Relaxed structures: HfGeTi2O8

In HfGeTi2O8, every O atom was replaced by S or Se. Each began in the structure of HfGeTi2O8, and the atoms and the lattice relaxed within its symmetry.

HfGeTi2S8 (Pmm2), unstable to distortion according to a learned potential, relaxed in rVV10:
{"group": "Pmm2", "cell": {"a": 3.517, "b": 4.892, "c": 15.243}, "sites": [["Ge", "1d", 0.5, 0.5, 0.2083], ["Hf", "1a", 0, 0, 0.5424], ["S", "1b", 0, 0.5, 0.0783], ["S", "1b", 0, 0.5, 0.3057], ["S", "1b", 0, 0.5, 0.5871], ["S", "1b", 0, 0.5, 0.8106], ["S", "1c", 0.5, 0, 0.1633], ["S", "1c", 0.5, 0, 0.4341], ["S", "1c", 0.5, 0, 0.677], ["S", "1c", 0.5, 0, 0.9407], ["Ti", "1a", 0, 0, 0.04], ["Ti", "1d", 0.5, 0.5, 0.7126]]}

HfGeTi2Se8 (Pmm2), unstable to distortion according to a learned potential, relaxed in rVV10:
{"group": "Pmm2", "cell": {"a": 3.657, "b": 5.182, "c": 15.986}, "sites": [["Ge", "1d", 0.5, 0.5, 0.2102], ["Hf", "1a", 0, 0, 0.5444], ["Se", "1b", 0, 0.5, 0.0711], ["Se", "1b", 0, 0.5, 0.3121], ["Se", "1b", 0, 0.5, 0.5856], ["Se", "1b", 0, 0.5, 0.8138], ["Se", "1c", 0.5, 0, 0.1639], ["Se", "1c", 0.5, 0, 0.4327], ["Se", "1c", 0.5, 0, 0.6791], ["Se", "1c", 0.5, 0, 0.9356], ["Ti", "1a", 0, 0, 0.0394], ["Ti", "1d", 0.5, 0.5, 0.7121]]}
